Relaxed structures: Pr2O2Te

Films of Pr2O2Te with (101) faces were cut to different thicknesses. Each has the bulk's composition, and bare surfaces. The in-plane lattice was held at the bulk's, and all atoms relaxed.

The (101) surface of Pr2O2Te (I4/mmm), 3.8 Å film, spin-polarized, relaxed in PBEsol (our DFT code):
5
Lattice="3.9623 0 0 -1.9812 6.6231 0 0 0 15.5905" pbc="T T F"
O 1.981 4.532 6.78
Pr 0 5.588 6.94
Te 0 1.185 7.795
Pr 1.981 3.406 8.65
O 0 4.462 8.811

The (101) surface of Pr2O2Te (I4/mmm), 3.8 Å film, spin-polarized, relaxed in r2SCAN (VASP):
5
Lattice="4.0506 0 0 -2.0253 6.7409 0 0 0 15.5905" pbc="T T F"
O 2.025 4.632 6.785
Pr 0 5.69 6.947
Te 0 1.206 7.795
Pr 2.025 3.463 8.644
O 0 4.522 8.805

The (101) surface of Pr2O2Te (I4/mmm), 7.6 Å film, spin-polarized, relaxed in PBEsol (our DFT code):
10
Lattice="3.9623 0 0 -1.9812 6.6231 0 0 0 19.3714" pbc="T T F"
Pr 0 5.616 6.738
O 1.981 4.61 6.765
Te 0 1.26 7.84
O 0 4.847 8.758
Pr 1.981 3.675 8.923
Pr 0 6.504 10.448
O 1.981 5.332 10.613
Te 0 2.297 11.531
Pr 1.981 4.563 12.633
O 0 5.569 12.606
